Relaxed structures: ZrWS2Se2

The amount of Cl in ZrWS2Se2 was varied, by putting it in place of one S atom (next to 3 Zr) in cells of 24 and 12 atoms. In each cell the atoms and the lattice relaxed.

ZrWS2Se2 (P3m1), relaxed in PBE+D3(BJ) (GPAW):
{"group": "P3m1", "cell": {"a": 3.392, "c": 12.365}, "sites": [["S", "1a", 0, 0, 0.3796], ["S", "1b", "1/3", "2/3", 0.6114], ["Se", "1a", 0, 0, 0.1262], ["Se", "1b", "1/3", "2/3", 0.8842], ["W", "1b", "1/3", "2/3", 0.2605], ["Zr", "1a", 0, 0, 0.7381]]}

Cl substituting for S (next to 3 Zr) in ZrWS2Se2 (P3m1), 12.5% Cl, relaxed in PBE+D3(BJ) (GPAW):
{"group": "P3m1", "cell": {"a": 6.764, "c": 12.44}, "sites": [["Cl", "1a", 0, 0, 0.6069], ["S", "1b", "1/3", "2/3", 0.3783], ["S", "3d", 0.334, 0.167, 0.3781], ["S", "3d", 0.5018, 0.0036, 0.6125], ["Se", "1a", 0, 0, 0.8825], ["Se", "1b", "1/3", "2/3", 0.1256], ["Se", "3d", 0.0018, 0.5009, 0.8854], ["Se", "3d", 0.3329, 0.1664, 0.1256], ["W", "1a", 0, 0, 0.2596], ["W", "3d", 0.0002, 0.5001, 0.2592], ["Zr", "1b", "1/3", "2/3", 0.7345], ["Zr", "3d", 0.339, 0.1695, 0.7434]]}

Cl substituting for S (next to 3 Zr) in ZrWS2Se2 (P3m1), 25% Cl, relaxed in PBE+D3(BJ) (GPAW):
12
Lattice="3.3742 0 0 -1.6871 2.9221 0 0 0 24.9623" pbc="T T T"
Se 1.687 0.974 1.515
W 0 0 3.18
S 1.687 0.974 4.664
Cl 0 0 7.636
Zr 1.687 0.974 9.375
Se 0 0 11.106
Se 1.687 0.974 14.081
W 0 0 15.746
S 1.687 0.974 17.227
S 0 0 20.095
Zr 1.687 0.974 21.668
Se 0 0 23.481
